Relaxed structures: HfSnSi2O8

In HfSnSi2O8, a fraction x of the Si atoms was replaced by Ge. Every composition used one cell of 12 atoms with 2 of these sites, and the atoms and the lattice relaxed.

HfSnSiGeO8 (I-4m2), relaxed in PBEsol (VASP):
{"group": "I-4m2", "cell": {"a": 6.567, "c": 6.181}, "sites": [["Ge", "2d", 0, 0.5, 0.75], ["Hf", "2c", 0, 0.5, 0.25], ["O", "8i", 0, 0.1861, 0.3225], ["O", "8i", 0, 0.3117, 0.9503], ["Si", "2b", 0, 0, 0.5], ["Sn", "2a", 0, 0, 0]]}

HfSnGe2O8 (I-4m2), relaxed in PBEsol (VASP):
{"group": "I-4m2", "cell": {"a": 6.627, "c": 6.3}, "sites": [["Ge", "2b", 0, 0, 0.5], ["Ge", "2d", 0, 0.5, 0.75], ["Hf", "2c", 0, 0.5, 0.25], ["O", "8i", 0, 0.1893, 0.3066], ["O", "8i", 0, 0.3141, 0.9492], ["Sn", "2a", 0, 0, 0]]}
